Relaxed structures: KO4I

In KO4I, one I atom in 4 was replaced by S or Se. All runs used one cell of 24 atoms, in which the atoms and the lattice relaxed.

KO4I (I41/a), relaxed in r2SCAN (VASP):
{"group": "I4_1/a", "origin": 2, "cell": {"a": 5.738, "c": 12.43}, "sites": [["I", "4b", 0, 0.25, 0.625], ["K", "4a", 0, 0.25, 0.125], ["O", "16f", 0.1345, 0.4684, 0.7049]]}

S substituting for I in KO4I (I41/a), 1 in 4, spin-polarized, relaxed in PBE (GPAW):
24
Lattice="2.8891 -2.9007 -6.607 -2.8891 2.9007 -6.607 5.7924 5.8155 0" pbc="T T T"
O 1.411 0.7 -12.257
O 4.491 5.14 -12.146
I 5.789 2.911 -9.893
K 2.9 5.812 -9.886
O 0.639 1.83 -9.113
O 5.067 4.245 -8.866
O 2.217 -1.625 -7.667
O 3.568 1.632 -7.667
O 2.187 4.346 -7.577
O 3.613 7.278 -7.577
K 0.059 -0.024 -6.584
K 5.727 0.032 -6.584
I -2.845 2.86 -6.609
I 2.852 2.948 -6.609
O 1.486 2.208 -5.65
O 4.197 3.583 -5.539
O 1.569 5.087 -4.313
O 4.23 6.537 -4.313
O 1.817 -0.63 -4.152
O 3.969 0.637 -4.152
S 2.893 0.004 -3.329
K 0.004 2.904 -3.321
O 2.257 1.078 -2.506
O 3.622 4.479 -2.259

S substituting for I in KO4I (I41/a), 1 in 4, spin-polarized, relaxed in r2SCAN (VASP):
24
Lattice="2.819 -2.8308 -6.277 -2.819 2.8308 -6.277 5.6516 5.6752 0" pbc="T T T"
O 1.344 0.69 -11.62
O 4.404 4.972 -11.522
I 5.648 2.841 -9.402
K 2.829 5.672 -9.408
O 0.652 1.792 -8.614
O 4.924 4.118 -8.404
O 2.146 -1.626 -7.305
O 3.499 1.633 -7.305
O 2.102 4.229 -7.226
O 3.557 7.114 -7.226
K 0.078 -0.014 -6.262
K 5.567 0.021 -6.262
I 2.781 2.897 -6.281
I 2.877 8.446 -6.281
O 1.482 2.147 -5.343
O 4.073 3.541 -5.245
O 1.556 4.942 -4.124
O 4.102 6.401 -4.124
O 1.778 -0.643 -3.966
O 3.866 0.65 -3.966
S 2.822 0.003 -3.152
K 0.003 2.834 -3.144
O 2.173 1.046 -2.337
O 3.553 4.395 -2.127

Se substituting for I in KO4I (I41/a), 1 in 4, spin-polarized, relaxed in PBE (GPAW) (doubtful):
24
Lattice="2.9135 -2.9165 -6.5862 -2.9135 2.9165 -6.5862 5.8341 5.8402 0" pbc="T T T"
O 1.374 0.734 -12.191
O 4.529 5.137 -12.12
I 5.832 2.922 -9.872
K 2.919 5.838 -9.857
O 0.716 1.706 -8.978
O 5.093 4.246 -8.846
O 2.21 -1.629 -7.639
O 3.621 1.633 -7.639
O 2.182 4.313 -7.571
O 3.656 7.364 -7.571
K 0.042 -0.016 -6.581
K 5.788 0.019 -6.581
I -2.882 2.894 -6.587
I 2.885 2.943 -6.587
O 1.543 2.186 -5.604
O 4.222 3.623 -5.534
O 1.597 5.097 -4.314
O 4.241 6.58 -4.314
O 1.701 -0.71 -4.209
O 4.129 0.713 -4.209
Se 2.915 0.002 -3.301
K 0.002 2.918 -3.315
O 2.201 1.214 -2.391
O 3.659 4.515 -2.26

Se substituting for I in KO4I (I41/a), 1 in 4, spin-polarized, relaxed in r2SCAN (VASP):
24
Lattice="2.8445 -2.8477 -6.264 -2.8445 2.8477 -6.264 5.6942 5.7006 0" pbc="T T T"
O 1.304 0.736 -11.568
O 4.442 4.978 -11.51
I 5.693 2.852 -9.393
K 2.848 5.699 -9.381
O 0.738 1.673 -8.494
O 4.95 4.118 -8.395
O 2.13 -1.62 -7.284
O 3.562 1.623 -7.284
O 2.103 4.181 -7.228
O 3.594 7.218 -7.228
K 0.042 -0.011 -6.261
K 5.65 0.013 -6.261
I -2.818 2.82 -6.266
I 2.821 2.878 -6.266
O 1.543 2.114 -5.304
O 4.099 3.573 -5.246
O 1.584 4.953 -4.127
O 4.113 6.445 -4.127
O 1.668 -0.732 -4.036
O 4.024 0.735 -4.036
Se 2.846 0.001 -3.133
K 0.001 2.849 -3.148
O 2.109 1.177 -2.23
O 3.592 4.432 -2.131
